Relaxed structures: V3Cr5

In V3Cr5, every V atom was replaced by Mo, Ta or W. Each began in the structure of V3Cr5, and the atoms and the lattice relaxed within its symmetry.

V3Cr5 (P4/mmm), relaxed in mBEEF (VASP):
{"group": "P4/mmm", "cell": {"a": 2.849, "c": 11.484}, "sites": [["Cr", "1b", 0, 0, 0.5], ["Cr", "2g", 0, 0, 0.2441], ["Cr", "2h", 0.5, 0.5, 0.1289], ["V", "1a", 0, 0, 0], ["V", "2h", 0.5, 0.5, 0.3754]]}

V3Cr5 (P4/mmm), relaxed in HSE06 (our DFT code):
{"group": "P4/mmm", "cell": {"a": 2.851, "c": 11.528}, "sites": [["Cr", "1b", 0, 0, 0.5], ["Cr", "2g", 0, 0, 0.2442], ["Cr", "2h", 0.5, 0.5, 0.1291], ["V", "1a", 0, 0, 0], ["V", "2h", 0.5, 0.5, 0.3764]]}

V3Cr5 (P4/mmm), relaxed in HISS+SOC (our DFT code):
{"group": "P4/mmm", "cell": {"a": 2.852, "c": 11.499}, "sites": [["Cr", "1b", 0, 0, 0.5], ["Cr", "2g", 0, 0, 0.2444], ["Cr", "2h", 0.5, 0.5, 0.1291], ["V", "1a", 0, 0, 0], ["V", "2h", 0.5, 0.5, 0.3764]]}

V3Cr5 (P4/mmm), relaxed in AM05 (SIESTA):
{"group": "P4/mmm", "cell": {"a": 2.858, "c": 11.493}, "sites": [["Cr", "1b", 0, 0, 0.5], ["Cr", "2g", 0, 0, 0.2458], ["Cr", "2h", 0.5, 0.5, 0.1276], ["V", "1a", 0, 0, 0], ["V", "2h", 0.5, 0.5, 0.3752]]}

Mo3Cr5 (P4/mmm), relaxed in mBEEF (VASP):
{"group": "P4/mmm", "cell": {"a": 2.944, "c": 11.77}, "sites": [["Cr", "1b", 0, 0, 0.5], ["Cr", "2g", 0, 0, 0.2437], ["Cr", "2h", 0.5, 0.5, 0.1283], ["Mo", "1a", 0, 0, 0], ["Mo", "2h", 0.5, 0.5, 0.3723]]}

Mo3Cr5 (P4/mmm), relaxed in HSE06 (our DFT code):
{"group": "P4/mmm", "cell": {"a": 2.951, "c": 11.786}, "sites": [["Cr", "1b", 0, 0, 0.5], ["Cr", "2g", 0, 0, 0.244], ["Cr", "2h", 0.5, 0.5, 0.1283], ["Mo", "1a", 0, 0, 0], ["Mo", "2h", 0.5, 0.5, 0.3725]]}

Mo3Cr5 (P4/mmm), relaxed in HISS+SOC (our DFT code):
{"group": "P4/mmm", "cell": {"a": 2.949, "c": 11.785}, "sites": [["Cr", "1b", 0, 0, 0.5], ["Cr", "2g", 0, 0, 0.2437], ["Cr", "2h", 0.5, 0.5, 0.1287], ["Mo", "1a", 0, 0, 0], ["Mo", "2h", 0.5, 0.5, 0.3728]]}

Mo3Cr5 (P4/mmm), relaxed in AM05 (SIESTA):
{"group": "P4/mmm", "cell": {"a": 2.946, "c": 11.78}, "sites": [["Cr", "1b", 0, 0, 0.5], ["Cr", "2g", 0, 0, 0.2443], ["Cr", "2h", 0.5, 0.5, 0.1277], ["Mo", "1a", 0, 0, 0], ["Mo", "2h", 0.5, 0.5, 0.3722]]}

Ta3Cr5 (P4/mmm), relaxed in mBEEF (VASP):
{"group": "P4/mmm", "cell": {"a": 2.98, "c": 12.09}, "sites": [["Cr", "1b", 0, 0, 0.5], ["Cr", "2g", 0, 0, 0.2391], ["Cr", "2h", 0.5, 0.5, 0.1319], ["Ta", "1a", 0, 0, 0], ["Ta", "2h", 0.5, 0.5, 0.3738]]}

Ta3Cr5 (P4/mmm), relaxed in HSE06 (our DFT code):
{"group": "P4/mmm", "cell": {"a": 2.999, "c": 12.23}, "sites": [["Cr", "1b", 0, 0, 0.5], ["Cr", "2g", 0, 0, 0.2379], ["Cr", "2h", 0.5, 0.5, 0.1332], ["Ta", "1a", 0, 0, 0], ["Ta", "2h", 0.5, 0.5, 0.3745]]}

Ta3Cr5 (P4/mmm), relaxed in HISS+SOC (our DFT code):
{"group": "P4/mmm", "cell": {"a": 3.017, "c": 12.214}, "sites": [["Cr", "1b", 0, 0, 0.5], ["Cr", "2g", 0, 0, 0.2385], ["Cr", "2h", 0.5, 0.5, 0.1327], ["Ta", "1a", 0, 0, 0], ["Ta", "2h", 0.5, 0.5, 0.3743]]}

Ta3Cr5 (P4/mmm), relaxed in AM05 (SIESTA):
{"group": "P4/mmm", "cell": {"a": 2.995, "c": 12.127}, "sites": [["Cr", "1b", 0, 0, 0.5], ["Cr", "2g", 0, 0, 0.2399], ["Cr", "2h", 0.5, 0.5, 0.131], ["Ta", "1a", 0, 0, 0], ["Ta", "2h", 0.5, 0.5, 0.373]]}

W3Cr5 (P4/mmm), relaxed in PBEsol (our DFT code):
{"group": "P4/mmm", "cell": {"a": 2.959, "c": 11.809}, "sites": [["Cr", "1b", 0, 0, 0.5], ["Cr", "2g", 0, 0, 0.2443], ["Cr", "2h", 0.5, 0.5, 0.1277], ["W", "1a", 0, 0, 0], ["W", "2h", 0.5, 0.5, 0.3721]]}

W3Cr5 (P4/mmm), relaxed in mBEEF (VASP):
{"group": "P4/mmm", "cell": {"a": 2.947, "c": 11.756}, "sites": [["Cr", "1b", 0, 0, 0.5], ["Cr", "2g", 0, 0, 0.2438], ["Cr", "2h", 0.5, 0.5, 0.1282], ["W", "1a", 0, 0, 0], ["W", "2h", 0.5, 0.5, 0.3722]]}

W3Cr5 (P4/mmm), relaxed in HSE06 (our DFT code):
{"group": "P4/mmm", "cell": {"a": 2.967, "c": 11.815}, "sites": [["Cr", "1b", 0, 0, 0.5], ["Cr", "2g", 0, 0, 0.2432], ["Cr", "2h", 0.5, 0.5, 0.1287], ["W", "1a", 0, 0, 0], ["W", "2h", 0.5, 0.5, 0.3724]]}

W3Cr5 (P4/mmm), relaxed in HISS+SOC (our DFT code):
{"group": "P4/mmm", "cell": {"a": 2.968, "c": 11.838}, "sites": [["Cr", "1b", 0, 0, 0.5], ["Cr", "2g", 0, 0, 0.2435], ["Cr", "2h", 0.5, 0.5, 0.1288], ["W", "1a", 0, 0, 0], ["W", "2h", 0.5, 0.5, 0.3727]]}

W3Cr5 (P4/mmm), relaxed in AM05 (SIESTA):
{"group": "P4/mmm", "cell": {"a": 2.959, "c": 11.81}, "sites": [["Cr", "1b", 0, 0, 0.5], ["Cr", "2g", 0, 0, 0.2441], ["Cr", "2h", 0.5, 0.5, 0.1278], ["W", "1a", 0, 0, 0], ["W", "2h", 0.5, 0.5, 0.372]]}

W3Cr5 (P4/mmm), held on the lattice of V3Cr5, relaxed in r2SCAN (our DFT code):
{"group": "P4/mmm", "cell": {"a": 2.873, "c": 11.575}, "sites": [["Cr", "1b", 0, 0, 0.5], ["Cr", "2g", 0, 0, 0.243], ["Cr", "2h", 0.5, 0.5, 0.1286], ["W", "1a", 0, 0, 0], ["W", "2h", 0.5, 0.5, 0.372]]}

W3Cr5 (P4/mmm), held on the lattice of V3Cr5, relaxed in PBEsol (our DFT code):
{"group": "P4/mmm", "cell": {"a": 2.857, "c": 11.485}, "sites": [["Cr", "1b", 0, 0, 0.5], ["Cr", "2g", 0, 0, 0.2431], ["Cr", "2h", 0.5, 0.5, 0.1285], ["W", "1a", 0, 0, 0], ["W", "2h", 0.5, 0.5, 0.3719]]}

W3Cr5 (P4/mmm), held on the lattice of V3Cr5, relaxed in mBEEF (VASP):
{"group": "P4/mmm", "cell": {"a": 2.849, "c": 11.484}, "sites": [["Cr", "1b", 0, 0, 0.5], ["Cr", "2g", 0, 0, 0.2425], ["Cr", "2h", 0.5, 0.5, 0.1291], ["W", "1a", 0, 0, 0], ["W", "2h", 0.5, 0.5, 0.372]]}

W3Cr5 (P4/mmm), held on the lattice of V3Cr5, relaxed in HSE06 (our DFT code):
{"group": "P4/mmm", "cell": {"a": 2.851, "c": 11.527}, "sites": [["Cr", "1b", 0, 0, 0.5], ["Cr", "2g", 0, 0, 0.2422], ["Cr", "2h", 0.5, 0.5, 0.1295], ["W", "1a", 0, 0, 0], ["W", "2h", 0.5, 0.5, 0.3723]]}

W3Cr5 (P4/mmm), held on the lattice of V3Cr5, relaxed in HISS+SOC (our DFT code):
{"group": "P4/mmm", "cell": {"a": 2.852, "c": 11.499}, "sites": [["Cr", "1b", 0, 0, 0.5], ["Cr", "2g", 0, 0, 0.2422], ["Cr", "2h", 0.5, 0.5, 0.1296], ["W", "1a", 0, 0, 0], ["W", "2h", 0.5, 0.5, 0.3723]]}

W3Cr5 (P4/mmm), held on the lattice of V3Cr5, relaxed in AM05 (SIESTA):
{"group": "P4/mmm", "cell": {"a": 2.858, "c": 11.495}, "sites": [["Cr", "1b", 0, 0, 0.5], ["Cr", "2g", 0, 0, 0.243], ["Cr", "2h", 0.5, 0.5, 0.1286], ["W", "1a", 0, 0, 0], ["W", "2h", 0.5, 0.5, 0.3719]]}
